Orthorhombic Nb2V2CN3 from first principles

The starting structure is that of NbN (P-6m2), with 1/4 of the N replaced by C and 1/2 of the Nb replaced by V in one ordered arrangement.

How was it computed?
The DFT code relaxed the cell in PBEsol, with the DFT code's soft PAW datasets, plane waves to 420 eV, Gaussian smearing of 0.1 eV. A copy was also relaxed with the machine-learned potential MACE-MPA-0.

Computing times, on virtual CPUs of a shared Intel Xeon (Granite Rapids) server
Method | k-points | One run
PBEsol | 13×13×13 | 1.9 min on 4 CPUs
r2SCAN | 13×13×13 | 83 s on 4 CPUs
MACE-MPA-0 | n/a | under 1 s on 1 CPU
One run is the wall time to compute the 8-atom cell from scratch, at fixed geometry with those k-points, plus any analysis of its bands, orbitals and charges, which differs between methods.

The density of states is a broadened average over interpolated bands, and can be 20% or more from the value at the Fermi level itself. The formation energy's elemental references include diamond-cubic C.

Where are the atoms?
data_Nb2V2CN3
_symmetry_space_group_name_H-M 'Imm2'
_symmetry_Int_Tables_number 44
_cell_length_a 2.867
_cell_length_b 10.975
_cell_length_c 4.932
_cell_angle_alpha 90
_cell_angle_beta 90
_cell_angle_gamma 90
loop_
_atom_site_label
_atom_site_fract_x
_atom_site_fract_y
_atom_site_fract_z
C1 0 0 0.6788
N1 0 0.2469 0.6678
N2 0.5 0 0.1565
V1 0 0.3779 0.3319
Nb1 0 0.1269 0.3326

What is known of its stability?
At 0 K, MACE-MPA-0 finds no imaginary vibration in a supercell of 32 atoms.

What does the calculation predict?
Property | PBEsol | MACE-MPA-0
Formation energy (eV/atom) | −1.034 | −0.728
Volume per atom (Å³) | 9.70 | 10.11
Bulk modulus (GPa) | n/a | 309
Density of states at E_F (states/eV per atom) | 0.50 | n/a

It has no band gap in PBEsol, and the states at the Fermi level are mainly V d and Nb d.